Monoclinic Lu3AlO6 from first principles

Lu3AlO6 was modelled from Al2O3 (C2/m) by replacing 75% of the Al by Ga in an ordered pattern, then replacing Ga by Lu.

The geometry is from PBEsol (VASP, 520 eV cutoff) under symmetry constraints. Single-point runs followed with the hybrid HSE06@PBE (GPAW). Values from the machine-learned potential MACE-MPA-0 follow a separate relaxation.

Computing times, on virtual CPUs of a shared server
Method | k-points | One run
PBEsol (VASP) | 8×4×8 | not given
HSE06@PBE (GPAW) | 5×3×5 | 20 min on 8 CPUs
MACE-MPA-0 | n/a | under 1 s on 1 CPU
One run is the wall time to compute the 10-atom cell from scratch, at fixed geometry with those k-points, plus any analysis of its bands, orbitals and charges, which differs between methods.

The cell's proportions changed by 30% as it relaxed.

The crystal is monoclinic (Cm). Its primitive cell in fractional coordinates:
a, b, c = 3.285, 7.146, 6.074 Å; α, β, γ = 104.74°, 105.69°, 90°
O 0.7668 0.8673 0.5335
O 0.2081 0.1646 0.4163
O 0.5032 0.7688 0.0064
O 0.473 0.2114 0.9459
O 0.19 0.5526 0.38
O 0.8551 0.485 0.7101
Lu 0.8592 0.16 0.7184
Lu 0.1356 0.8301 0.2712
Lu 0.6513 0.3468 0.3025
Al 0.3578 0.6134 0.7156

Lu has 6 O at 2.05 to 2.42 Å; Al has 4 O at 1.77 to 1.89 Å.

Band gap (eV): PBEsol gives 3.28, HSE06@PBE gives 5.34
Formation energy (eV/atom): PBEsol gives −3.320, MACE-MPA-0 gives −3.510
Volume per atom (Å³): PBEsol gives 13.24, MACE-MPA-0 gives 13.53
Bulk modulus (GPa): MACE-MPA-0 gives 74
Harmonic-mean electron mass (m_e): PBEsol gives 0.402

In PBEsol the gap is direct; the valence edge is mainly O p and Lu f; the conduction edge is mainly O s, Lu s and Lu d.

At 0 K, MACE-MPA-0 finds no imaginary vibration in a supercell of 80 atoms.